Relaxed structures: CeOS

In CeOS, every Ce atom was replaced by Ti, Zr, Mo or Hf. Each began in the structure of CeOS, and the atoms and the lattice relaxed within its symmetry.

TiOS (F-43m), unstable to distortion according to a learned potential, relaxed in PBE (GPAW):
{"group": "F-43m", "cell": {"a": 5.512}, "sites": [["O", "4d", 0.25, 0.25, 0.75], ["S", "4c", 0.25, 0.25, 0.25], ["Ti", "4a", 0, 0, 0]]}

MoOS (F-43m), spin-polarized, relaxed in PBE (GPAW):
{"group": "F-43m", "cell": {"a": 5.525}, "sites": [["Mo", "4a", 0, 0, 0], ["O", "4d", 0.25, 0.25, 0.75], ["S", "4c", 0.25, 0.25, 0.25]]}

HfOS (F-43m), unstable to distortion according to a learned potential, relaxed in PBE (GPAW):
{"group": "F-43m", "cell": {"a": 5.751}, "sites": [["Hf", "4a", 0, 0, 0], ["O", "4d", 0.25, 0.25, 0.75], ["S", "4c", 0.25, 0.25, 0.25]]}

ZrOS (F-43m), held on the lattice of CeOS, relaxed in PBE (GPAW):
{"group": "F-43m", "cell": {"a": 6.11}, "sites": [["O", "4d", 0.25, 0.25, 0.75], ["S", "4c", 0.25, 0.25, 0.25], ["Zr", "4a", 0, 0, 0]]}
